Relaxed structures: KAlS2

In KAlS2, every K atom was replaced by Na or Tl. Each began in the structure of KAlS2, and the atoms and the lattice relaxed within its symmetry.

TlAlS2 (I-4m2), relaxed in HSE06 (VASP):
{"group": "I-4m2", "cell": {"a": 3.664, "c": 13.837}, "sites": [["Al", "2c", 0, 0.5, 0.25], ["S", "4e", 0, 0, 0.3477], ["Tl", "2a", 0, 0, 0]]}

TlAlS2 (I-4m2), held on the lattice of KAlS2, relaxed in HSE06 (VASP):
{"group": "I-4m2", "cell": {"a": 3.665, "c": 13.553}, "sites": [["Al", "2c", 0, 0.5, 0.25], ["S", "4e", 0, 0, 0.349], ["Tl", "2a", 0, 0, 0]]}
